Relaxed structures: ZnCdW2O6

Biaxial strain was applied to ZnCdW2O6 in the (0001) plane. Positive strain is tensile. The atoms and the rest of the lattice relaxed, so that the only stress is the imposed one.

ZnCdW2O6 (R32), relaxed in PBEsol (VASP):
{"group": "R32", "cell": {"a": 5.534, "c": 12.514}, "sites": [["Cd", "3b", 0, 0, 0.5], ["O", "9d", 0, 0.6251, 0], ["O", "9e", 0, 0.4027, 0.5], ["W", "6c", 0, 0, 0.2486], ["Zn", "3a", 0, 0, 0]]}

ZnCdW2O6 (R32), -1.5% biaxial strain in the (0001) plane, relaxed in PBEsol (VASP):
{"group": "R32", "cell": {"a": 5.451, "c": 12.876}, "sites": [["Cd", "3b", 0, 0, 0.5], ["O", "9d", 0, 0.6281, 0], ["O", "9e", 0, 0.4046, 0.5], ["W", "6c", 0, 0, 0.2491], ["Zn", "3a", 0, 0, 0]]}

ZnCdW2O6 (R32), -3% biaxial strain in the (0001) plane, relaxed in PBEsol (VASP):
{"group": "R32", "cell": {"a": 5.368, "c": 13.383}, "sites": [["Cd", "3a", 0, 0, 0], ["O", "9d", 0, 0.4102, 0], ["O", "9e", 0, 0.6278, 0.5], ["W", "6c", 0, 0, 0.2509], ["Zn", "3b", 0, 0, 0.5]]}

ZnCdW2O6 (R32), -4.5% biaxial strain in the (0001) plane, relaxed in PBEsol (VASP):
{"group": "R32", "cell": {"a": 5.285, "c": 13.933}, "sites": [["Cd", "3b", 0, 0, 0.5], ["O", "9d", 0, 0.6257, 0], ["O", "9e", 0, 0.417, 0.5], ["W", "6c", 0, 0, 0.2491], ["Zn", "3a", 0, 0, 0]]}

ZnCdW2O6 (R32), -4.5% biaxial strain in the (0001) plane, other dimensions held, relaxed in PBEsol (VASP):
{"group": "R32", "cell": {"a": 5.285, "c": 12.514}, "sites": [["Cd", "3b", 0, 0, 0.5], ["O", "9d", 0, 0.6356, 0], ["O", "9e", 0, 0.3999, 0.5], ["W", "6c", 0, 0, 0.2504], ["Zn", "3a", 0, 0, 0]]}
